Ga2AlF6 (C2/m)

This crystal was modelled from In2AlF6 (C2/m) by replacing In by Ga.

How was it computed?
PBEsol: plane-wave DFT (GPAW), gave the structure

Computing times, on virtual CPUs of a shared Intel Xeon server
Method | k-points | One run
PBEsol (GPAW) | 6×6×7 | 3 min on 2 CPUs
HSE06 (VASP) | 6×6×6 | not given
One run is the wall time to compute the 9-atom cell from scratch, at fixed geometry with those k-points, plus any analysis of its bands, orbitals and charges, which differs between methods. HSE06 (VASP) takes its exact exchange from every second k-point along each axis.

A machine-learned potential finds that this structure, once disturbed, distorts and gains at least 66 meV per atom. Optical values are for the mean permittivity over polarisations, from direct transitions, broadened by 0.1 eV or more, and lack excitons, local fields and phonons. They have a k-mesh of their own (12×12×14), which can leave them a few per cent off. Free electrons have Gaussian fillings of 0.2 eV here, and an assumed damping of 0.1 eV. In tests on transparent crystals, the index at 589 nm was typically 11% too high in PBEsol and 6% too high in r2SCAN. In tests on known metals, the reflectance of orange or red light was typically 5 points off, but up to 30 in coloured ones such as copper and gold. In tests on known crystals, the index and extinction at 193 nm were typically 0.1 off, and at times 0.6. The density of states is a broadened average over interpolated bands, and can be 20% or more from the value at the Fermi level itself. A review of the runs doubts the reflectance at 589 nm and refractive index at 589 nm, as the result may have an error that comes from the set-up or the analysis.

What does the calculation predict?
Property | PBEsol
Formation energy (eV/atom) | −2.572
Volume per atom (Å³) | 12.56
Reflectance at 589 nm (%) | 4.1
Refractive index at 589 nm | 1.50
Extinction coefficient at 193 nm | 1.25
Density of states at E_F (states/eV per atom) | 0.09

It has no band gap in PBEsol, and the states at the Fermi level are mainly Ga s and F p. It has none in HSE06 either. r2SCAN in the program VASP has no result, as its relaxation didn't settle in 14 steps.

Where are the atoms?
The crystal is monoclinic (C2/m). Its primitive cell in extended XYZ format, in Å:
9
Lattice="3.7121 -3.5052 0.01 3.7121 3.5052 0.01 -1.7909 0 4.3385" pbc="T T T"
F -0.253 0 3.382
F 5.886 0 0.977
F 4.425 -2.284 1.14
F 1.208 2.284 3.219
F 1.208 -2.284 3.219
F 4.425 2.284 1.14
Al 0 0 0
Ga 1.573 0 2.717
Ga 4.06 0 1.641